Relaxed structures: PbSb

In PbSb, every Pb atom was replaced by Si, In or Sn. Each began in the structure of PbSb, and the atoms and the lattice relaxed within its symmetry.

PbSb (P-6m2), unstable to distortion according to a learned potential, relaxed in PBEsol (VASP):
{"group": "P-6m2", "cell": {"a": 3.344, "c": 5.805}, "sites": [["Pb", "1e", "2/3", "1/3", 0], ["Sb", "1b", 0, 0, 0.5]]}

SiSb (P-6m2), relaxed in PBEsol (VASP):
{"group": "P-6m2", "cell": {"a": 3.141, "c": 4.974}, "sites": [["Sb", "1b", 0, 0, 0.5], ["Si", "1e", "2/3", "1/3", 0]]}

InSb (P-6m2), unstable to distortion according to a learned potential, relaxed in PBEsol (VASP):
{"group": "P-6m2", "cell": {"a": 3.303, "c": 5.503}, "sites": [["In", "1e", "2/3", "1/3", 0], ["Sb", "1b", 0, 0, 0.5]]}

SnSb (P-6m2), unstable to distortion according to a learned potential, relaxed in PBEsol (VASP):
{"group": "P-6m2", "cell": {"a": 3.256, "c": 5.746}, "sites": [["Sb", "1b", 0, 0, 0.5], ["Sn", "1e", "2/3", "1/3", 0]]}

SnSb (P-6m2), held on the lattice of PbSb, relaxed in PBEsol (VASP):
{"group": "P-6m2", "cell": {"a": 3.344, "c": 5.805}, "sites": [["Sb", "1b", 0, 0, 0.5], ["Sn", "1e", "2/3", "1/3", 0]]}
